Relaxed structures: InNa3O2

In InNa3O2, one In atom in 4 was replaced by Zn, Cd or Pb. All runs used one cell of 24 atoms, in which the atoms and the lattice relaxed.

InNa3O2 (Pmmm), relaxed in r2SCAN (VASP):
{"group": "Pmmm", "cell": {"a": 3.368, "b": 4.419, "c": 6.853}, "sites": [["In", "1d", 0.5, 0, 0.5], ["Na", "1b", 0.5, 0, 0], ["Na", "2r", 0, 0.5, 0.2387], ["O", "1f", 0.5, 0.5, 0], ["O", "1h", 0.5, 0.5, 0.5]]}

Zn substituting for In in InNa3O2 (Pmmm), 1 in 4, relaxed in r2SCAN (VASP):
{"group": "Fmmm", "cell": {"a": 8.752, "b": 13.577, "c": 13.669}, "sites": [["In", "4b", 0, 0, 0.5], ["In", "8h", 0, 0.2213, 0.5], ["Na", "8c", 0, 0.25, 0.25], ["Na", "8i", 0, 0, 0.2618], ["Na", "32p", 0.2394, 0.1241, 0.1312], ["O", "8d", 0.25, 0, 0.25], ["O", "8e", 0.25, 0.25, 0], ["O", "8f", 0.25, 0.25, 0.25], ["O", "8g", 0.2021, 0, 0], ["Zn", "4a", 0, 0, 0]]}

Zn substituting for In in InNa3O2 (Pmmm), 1 in 4, relaxed in PBE (VASP):
{"group": "Fmmm", "cell": {"a": 8.86, "b": 13.885, "c": 13.96}, "sites": [["In", "4b", 0, 0, 0.5], ["In", "8h", 0, 0.221, 0.5], ["Na", "8c", 0, 0.25, 0.25], ["Na", "8i", 0, 0, 0.2619], ["Na", "32p", 0.2398, 0.1238, 0.1319], ["O", "8d", 0.25, 0, 0.25], ["O", "8e", 0.25, 0.25, 0], ["O", "8f", 0.25, 0.25, 0.25], ["O", "8g", 0.2012, 0, 0], ["Zn", "4a", 0, 0, 0]]}

Cd substituting for In in InNa3O2 (Pmmm), 1 in 4, relaxed in r2SCAN (VASP):
{"group": "Fmmm", "cell": {"a": 8.818, "b": 13.542, "c": 13.722}, "sites": [["Cd", "4a", 0, 0, 0], ["In", "4b", 0, 0, 0.5], ["In", "8h", 0, 0.2265, 0.5], ["Na", "8c", 0, 0.25, 0.25], ["Na", "8i", 0, 0, 0.2611], ["Na", "32p", 0.2444, 0.1247, 0.1315], ["O", "8d", 0.25, 0, 0.25], ["O", "8e", 0.25, 0.25, 0], ["O", "8f", 0.25, 0.25, 0.25], ["O", "8g", 0.2278, 0, 0]]}

Cd substituting for In in InNa3O2 (Pmmm), 1 in 4, relaxed in PBE (VASP):
{"group": "Fmmm", "cell": {"a": 8.923, "b": 13.865, "c": 14.012}, "sites": [["Cd", "4a", 0, 0, 0], ["In", "4b", 0, 0, 0.5], ["In", "8h", 0, 0.2259, 0.5], ["Na", "8c", 0, 0.25, 0.25], ["Na", "8i", 0, 0, 0.2607], ["Na", "32p", 0.2443, 0.1247, 0.1322], ["O", "8d", 0.25, 0, 0.25], ["O", "8e", 0.25, 0.25, 0], ["O", "8f", 0.25, 0.25, 0.25], ["O", "8g", 0.2268, 0, 0]]}

Pb substituting for In in InNa3O2 (Pmmm), 1 in 4, relaxed in r2SCAN (VASP):
{"group": "Fmmm", "cell": {"a": 8.908, "b": 13.327, "c": 13.861}, "sites": [["In", "4b", 0, 0, 0.5], ["In", "8h", 0, 0.2384, 0], ["Na", "8c", 0, 0.25, 0.25], ["Na", "8i", 0, 0, 0.2377], ["Na", "32p", 0.2479, 0.1253, 0.3671], ["O", "8d", 0.25, 0, 0.25], ["O", "8e", 0.25, 0.25, 0], ["O", "8f", 0.25, 0.25, 0.25], ["O", "8g", 0.2259, 0, 0.5], ["Pb", "4a", 0, 0, 0]]}

Pb substituting for In in InNa3O2 (Pmmm), 1 in 4, relaxed in PBE (VASP):
{"group": "Fmmm", "cell": {"a": 9.002, "b": 13.699, "c": 14.154}, "sites": [["In", "4b", 0, 0, 0.5], ["In", "8h", 0, 0.234, 0], ["Na", "8c", 0, 0.25, 0.25], ["Na", "8i", 0, 0, 0.2392], ["Na", "32p", 0.247, 0.1253, 0.3662], ["O", "8d", 0.25, 0, 0.25], ["O", "8e", 0.25, 0.25, 0], ["O", "8f", 0.25, 0.25, 0.25], ["O", "8g", 0.2286, 0, 0.5], ["Pb", "4a", 0, 0, 0]]}
